Relaxed structures: MgSiAs2

In MgSiAs2, one Si atom in 16 was replaced by Ge, In or Sb. All runs used one cell of 64 atoms, in which the atoms and the lattice relaxed.

Ge substituting for Si in MgSiAs2 (I-42d), 1 in 16, relaxed in r2SCAN:
{"group": "I-4", "cell": {"a": 11.838, "c": 21.433}, "sites": [["As", "8g", 0.1064, 0.1251, 0.6876], ["As", "8g", 0.1064, 0.6249, 0.1875], ["As", "8g", 0.1066, 0.1249, 0.1871], ["As", "8g", 0.1103, 0.6276, 0.6853], ["As", "8g", 0.1244, 0.8559, 0.062], ["As", "8g", 0.1244, 0.356, 0.5625], ["As", "8g", 0.1251, 0.3569, 0.0624], ["As", "8g", 0.1256, 0.8576, 0.5622], ["Ge", "2d", 0, 0.5, 0.75], ["Mg", "2a", 0, 0, 0], ["Mg", "2b", 0, 0, 0.5], ["Mg", "4f", 0, 0.5, 0.5002], ["Mg", "8g", 0.0002, 0.7499, 0.3748], ["Mg", "8g", 0.0005, 0.7511, 0.8763], ["Mg", "8g", 0.2492, 0.2504, 0.2497], ["Si", "2c", 0, 0.5, 0.25], ["Si", "4e", 0, 0, 0.2498], ["Si", "8g", 0.0001, 0.2503, 0.1249], ["Si", "8g", 0.0007, 0.7513, 0.6245], ["Si", "8g", 0.2497, 0.2499, 0.5002]]}

Ge substituting for Si in MgSiAs2 (I-42d), 1 in 16, relaxed in PBEsol:
{"group": "I-4", "cell": {"a": 11.868, "c": 21.241}, "sites": [["As", "8g", 0.1062, 0.1251, 0.6877], ["As", "8g", 0.1064, 0.6249, 0.1876], ["As", "8g", 0.1065, 0.1248, 0.187], ["As", "8g", 0.1105, 0.6274, 0.6851], ["As", "8g", 0.1243, 0.8556, 0.0618], ["As", "8g", 0.1243, 0.3557, 0.5626], ["As", "8g", 0.1251, 0.357, 0.0624], ["As", "8g", 0.1257, 0.8577, 0.5622], ["Ge", "2d", 0, 0.5, 0.75], ["Mg", "2a", 0, 0, 0], ["Mg", "2b", 0, 0, 0.5], ["Mg", "4f", 0, 0.5, 0.5003], ["Mg", "8g", 0.0003, 0.7499, 0.3747], ["Mg", "8g", 0.0005, 0.7513, 0.8767], ["Mg", "8g", 0.2491, 0.2503, 0.2496], ["Si", "2c", 0, 0.5, 0.25], ["Si", "4e", 0, 0, 0.2497], ["Si", "8g", 0.0001, 0.2504, 0.1249], ["Si", "8g", 0.0008, 0.7513, 0.6246], ["Si", "8g", 0.2496, 0.2498, 0.5002]]}

In substituting for Si in MgSiAs2 (I-42d), 1 in 16, relaxed in r2SCAN:
{"group": "I-4", "cell": {"a": 11.874, "c": 21.464}, "sites": [["As", "8g", 0.1055, 0.6249, 0.1876], ["As", "8g", 0.1055, 0.1247, 0.6874], ["As", "8g", 0.1069, 0.1241, 0.1864], ["As", "8g", 0.1184, 0.6365, 0.6817], ["As", "8g", 0.1225, 0.355, 0.5636], ["As", "8g", 0.1231, 0.8543, 0.0607], ["As", "8g", 0.1253, 0.3571, 0.0622], ["As", "8g", 0.1274, 0.8609, 0.5604], ["In", "2d", 0, 0.5, 0.75], ["Mg", "2a", 0, 0, 0], ["Mg", "2b", 0, 0, 0.5], ["Mg", "4f", 0, 0.5, 0.5009], ["Mg", "8g", 0.0004, 0.7495, 0.3745], ["Mg", "8g", 0.0008, 0.2485, 0.8778], ["Mg", "8g", 0.2476, 0.2523, 0.2492], ["Si", "2c", 0, 0.5, 0.25], ["Si", "4e", 0, 0, 0.2496], ["Si", "8g", 0.0006, 0.2505, 0.1247], ["Si", "8g", 0.0042, 0.7548, 0.6236], ["Si", "8g", 0.2483, 0.2504, 0.501]]}

In substituting for Si in MgSiAs2 (I-42d), 1 in 16, relaxed in PBEsol:
{"group": "I-4", "cell": {"a": 11.908, "c": 21.24}, "sites": [["As", "8g", 0.1051, 0.1247, 0.6875], ["As", "8g", 0.1054, 0.6251, 0.1878], ["As", "8g", 0.1068, 0.1238, 0.1859], ["As", "8g", 0.1189, 0.636, 0.6819], ["As", "8g", 0.1222, 0.3546, 0.5638], ["As", "8g", 0.1229, 0.8538, 0.0603], ["As", "8g", 0.1255, 0.3574, 0.0623], ["As", "8g", 0.1276, 0.861, 0.5604], ["In", "2d", 0, 0.5, 0.75], ["Mg", "2a", 0, 0, 0], ["Mg", "2b", 0, 0, 0.5], ["Mg", "4f", 0, 0.5, 0.5011], ["Mg", "8g", 0.0003, 0.7496, 0.374], ["Mg", "8g", 0.001, 0.2483, 0.8785], ["Mg", "8g", 0.2474, 0.2522, 0.2487], ["Si", "2c", 0, 0.5, 0.25], ["Si", "4e", 0, 0, 0.2493], ["Si", "8g", 0.0007, 0.2507, 0.1246], ["Si", "8g", 0.0047, 0.7549, 0.6238], ["Si", "8g", 0.2481, 0.2502, 0.5012]]}

Sb substituting for Si in MgSiAs2 (I-42d), 1 in 16, relaxed in r2SCAN:
{"group": "I-4", "cell": {"a": 11.858, "c": 21.596}, "sites": [["As", "8g", 0.1051, 0.125, 0.6875], ["As", "8g", 0.1057, 0.6248, 0.1876], ["As", "8g", 0.1063, 0.1244, 0.1863], ["As", "8g", 0.1222, 0.6385, 0.679], ["As", "8g", 0.1223, 0.3549, 0.5632], ["As", "8g", 0.1226, 0.854, 0.0603], ["As", "8g", 0.1257, 0.3571, 0.0625], ["As", "8g", 0.1277, 0.8615, 0.5603], ["Mg", "2a", 0, 0, 0], ["Mg", "2b", 0, 0, 0.5], ["Mg", "4f", 0, 0.5, 0.5002], ["Mg", "8g", 0.0005, 0.7496, 0.3742], ["Mg", "8g", 0.0009, 0.7543, 0.8796], ["Mg", "8g", 0.2464, 0.253, 0.2484], ["Sb", "2d", 0, 0.5, 0.75], ["Si", "2c", 0, 0.5, 0.25], ["Si", "4e", 0, 0, 0.2495], ["Si", "8g", 0.0001, 0.2508, 0.1245], ["Si", "8g", 0.0036, 0.7562, 0.6225], ["Si", "8g", 0.2483, 0.2503, 0.501]]}

Sb substituting for Si in MgSiAs2 (I-42d), 1 in 16, relaxed in PBEsol:
{"group": "I-4", "cell": {"a": 11.895, "c": 21.329}, "sites": [["As", "8g", 0.1049, 0.1252, 0.6877], ["As", "8g", 0.1059, 0.1244, 0.1861], ["As", "8g", 0.1059, 0.6247, 0.1876], ["As", "8g", 0.122, 0.637, 0.6793], ["As", "8g", 0.1222, 0.3548, 0.563], ["As", "8g", 0.1226, 0.8536, 0.0601], ["As", "8g", 0.1257, 0.3571, 0.0626], ["As", "8g", 0.1277, 0.8609, 0.5606], ["Mg", "2a", 0, 0, 0], ["Mg", "2b", 0, 0, 0.5], ["Mg", "4f", 0, 0.5, 0.0001], ["Mg", "8g", 0.0006, 0.7498, 0.374], ["Mg", "8g", 0.0017, 0.7549, 0.8803], ["Mg", "8g", 0.2462, 0.2529, 0.2479], ["Sb", "2d", 0, 0.5, 0.75], ["Si", "2c", 0, 0.5, 0.25], ["Si", "4e", 0, 0, 0.2493], ["Si", "8g", 0.0001, 0.749, 0.1246], ["Si", "8g", 0.003, 0.7558, 0.6227], ["Si", "8g", 0.2485, 0.2501, 0.5011]]}
